Monoclinic TiSnS4 from first principles

The starting structure is that of SnS2 (P6_3mc), with 1/2 of the Sn replaced by Ti in one ordered arrangement.

Structure relaxed by r2SCAN+D3(BJ) in the program VASP. Relaxed separately: PBE+D3(BJ) (VASP).

Computing times, on virtual CPUs of a shared server
Method | k-points | One run
r2SCAN+D3(BJ) (VASP) | 9×5×9 | not given
r2SCAN+D3(BJ) (GPAW) | 9×5×9 | 57 min on 8 CPUs
PBE+D3(BJ) (VASP) | 9×5×9 | not given
One run is the wall time to compute the 12-atom cell from scratch, at fixed geometry with those k-points, plus any analysis of its bands, orbitals and charges, which differs between methods.

The density of states is a broadened average over interpolated bands, and can be 20% or more from the value at the Fermi level itself. The formation energy's elemental references include the S8 molecule.

data_TiSnS4
_symmetry_space_group_name_H-M 'Cm'
_symmetry_Int_Tables_number 8
_cell_length_a 24.147
_cell_length_b 3.531
_cell_length_c 6.229
_cell_angle_alpha 90
_cell_angle_beta 104.89
_cell_angle_gamma 90
loop_
_atom_site_label
_atom_site_fract_x
_atom_site_fract_y
_atom_site_fract_z
S1 0.1261 0 0.4659
S2 0.8761 0 0.5371
S3 0.9993 0 0.009
S4 0.7474 0 0.7652
S5 0.6272 0 0.9461
S6 0.3774 0 0.0591
S7 0.4974 0 0.4797
S8 0.2492 0 0.2386
Ti1 0.186 0 0.8508
Ti2 0.936 0 0.2706
Sn1 0.6889 0 0.3571
Sn2 0.4389 0 0.7708

Property | Method and value
Band gap (eV) | r2SCAN+D3(BJ) gives 0.14, PBE+D3(BJ) gives 0.00
Formation energy (eV/atom) | r2SCAN+D3(BJ) gives −1.005, PBE+D3(BJ) gives −0.885
Volume per atom (Å³) | r2SCAN+D3(BJ) gives 21.39, PBE+D3(BJ) gives 20.67
Density of states within 0.4 eV of E_F (states/eV per atom) | PBE+D3(BJ) gives 0.20